Relaxed structures: Ge3SiO8

Biaxial strain was applied to Ge3SiO8 in the (001) plane. Positive strain is tensile. Indices refer to the conventional cell of the ordered crystal (C2). On the tetragonal axes of the simpler crystal in which Si and Ge aren't told apart, (001) is of the type {001}. The atoms and the rest of the lattice relaxed, so that the only stress is the imposed one.

Ge3SiO8 (C2), relaxed in PBEsol (Quantum ESPRESSO):
{"group": "C2", "cell": {"a": 7.047, "b": 7.037, "c": 7.072, "beta": 90.03}, "sites": [["Ge", "2b", 0, 0.6812, 0.5], ["Ge", "4c", 0.1804, 0.0011, 0.2455], ["O", "4c", 0.0283, 0.8088, 0.2894], ["O", "4c", 0.0388, 0.1963, 0.1893], ["O", "4c", 0.1814, 0.4568, 0.9538], ["O", "4c", 0.198, 0.5356, 0.5414], ["Si", "2a", 0, 0.3216, 0]]}

Ge3SiO8 (C2), -1% biaxial strain in the (001) plane, relaxed in r2SCAN (VASP):
{"group": "C2", "cell": {"a": 6.976, "b": 6.968, "c": 7.052, "beta": 90.02}, "sites": [["Ge", "2b", 0, 0.323, 0.5], ["Ge", "4c", 0.1763, 0.9988, 0.7551], ["O", "4c", 0.0256, 0.1943, 0.7112], ["O", "4c", 0.0351, 0.8009, 0.8101], ["O", "4c", 0.1842, 0.5395, 0.0445], ["O", "4c", 0.2005, 0.468, 0.4586], ["Si", "2a", 0, 0.6741, 0]]}

Ge3SiO8 (C2), -1% biaxial strain in the (001) plane, relaxed in PBEsol (Quantum ESPRESSO):
{"group": "C2", "cell": {"a": 6.977, "b": 6.969, "c": 7.095, "beta": 90.0}, "sites": [["Ge", "2b", 0, 0.321, 0.5], ["Ge", "4c", 0.1781, 0.9988, 0.7549], ["O", "4c", 0.0257, 0.1939, 0.7114], ["O", "4c", 0.0353, 0.8013, 0.8098], ["O", "4c", 0.1842, 0.5399, 0.0443], ["O", "4c", 0.2002, 0.4676, 0.4588], ["Si", "2a", 0, 0.6758, 0]]}

Ge3SiO8 (C2), +1% biaxial strain in the (001) plane, relaxed in r2SCAN (VASP):
{"group": "C2", "cell": {"a": 7.116, "b": 7.109, "c": 7.005, "beta": 90.07}, "sites": [["Ge", "2b", 0, 0.6817, 0.5], ["Ge", "4c", 0.181, 0.0009, 0.2455], ["O", "4c", 0.0309, 0.8114, 0.2905], ["O", "4c", 0.0423, 0.1943, 0.1882], ["O", "4c", 0.1787, 0.4537, 0.9516], ["O", "4c", 0.1958, 0.5386, 0.5419], ["Si", "2a", 0, 0.3205, 0]]}

Ge3SiO8 (C2), +1% biaxial strain in the (001) plane, relaxed in PBEsol (Quantum ESPRESSO):
{"group": "C2", "cell": {"a": 7.118, "b": 7.11, "c": 7.053, "beta": 90.07}, "sites": [["Ge", "2b", 0, 0.6838, 0.5], ["Ge", "4c", 0.1829, 0.001, 0.2458], ["O", "4c", 0.0312, 0.8118, 0.2904], ["O", "4c", 0.0427, 0.1938, 0.1883], ["O", "4c", 0.1786, 0.453, 0.9516], ["O", "4c", 0.1956, 0.5392, 0.5418], ["Si", "2a", 0, 0.3186, 0]]}

Ge3SiO8 (C2), +2% biaxial strain in the (001) plane, relaxed in r2SCAN (VASP):
{"group": "C2", "cell": {"a": 7.187, "b": 7.179, "c": 6.987, "beta": 90.1}, "sites": [["Ge", "2b", 0, 0.6843, 0.5], ["Ge", "4c", 0.1835, 0.0008, 0.246], ["O", "4c", 0.0337, 0.8141, 0.2915], ["O", "4c", 0.0461, 0.1919, 0.187], ["O", "4c", 0.176, 0.4501, 0.9492], ["O", "4c", 0.1936, 0.5421, 0.5423], ["Si", "2a", 0, 0.3176, 0]]}

Ge3SiO8 (C2), +2% biaxial strain in the (001) plane, relaxed in PBEsol (Quantum ESPRESSO):
{"group": "C2", "cell": {"a": 7.188, "b": 7.18, "c": 7.033, "beta": 90.11}, "sites": [["Ge", "2b", 0, 0.6862, 0.5], ["Ge", "4c", 0.1853, 0.0008, 0.2462], ["O", "4c", 0.0339, 0.8146, 0.2914], ["O", "4c", 0.0465, 0.1914, 0.1872], ["O", "4c", 0.1758, 0.4495, 0.9492], ["O", "4c", 0.1934, 0.5427, 0.5421], ["Si", "2a", 0, 0.3158, 0]]}

Ge3SiO8 (C2), +2% biaxial strain in the (001) plane, other dimensions held, relaxed in r2SCAN (VASP):
{"group": "C2", "cell": {"a": 7.187, "b": 7.179, "c": 7.026, "beta": 90.04}, "sites": [["Ge", "2b", 0, 0.685, 0.5], ["Ge", "4c", 0.1843, 0.0009, 0.2459], ["O", "4c", 0.0346, 0.8144, 0.2925], ["O", "4c", 0.0468, 0.1915, 0.186], ["O", "4c", 0.1757, 0.4494, 0.9485], ["O", "4c", 0.1933, 0.5429, 0.5435], ["Si", "2a", 0, 0.3169, 0]]}

Ge3SiO8 (C2), +2% biaxial strain in the (001) plane, other dimensions held, relaxed in PBEsol (Quantum ESPRESSO):
{"group": "C2", "cell": {"a": 7.188, "b": 7.18, "c": 7.078, "beta": 90.04}, "sites": [["Ge", "2b", 0, 0.6871, 0.5], ["Ge", "4c", 0.1862, 0.0009, 0.2462], ["O", "4c", 0.0349, 0.8149, 0.2925], ["O", "4c", 0.0472, 0.1909, 0.1861], ["O", "4c", 0.1756, 0.4487, 0.9484], ["O", "4c", 0.1931, 0.5436, 0.5434], ["Si", "2a", 0, 0.315, 0]]}
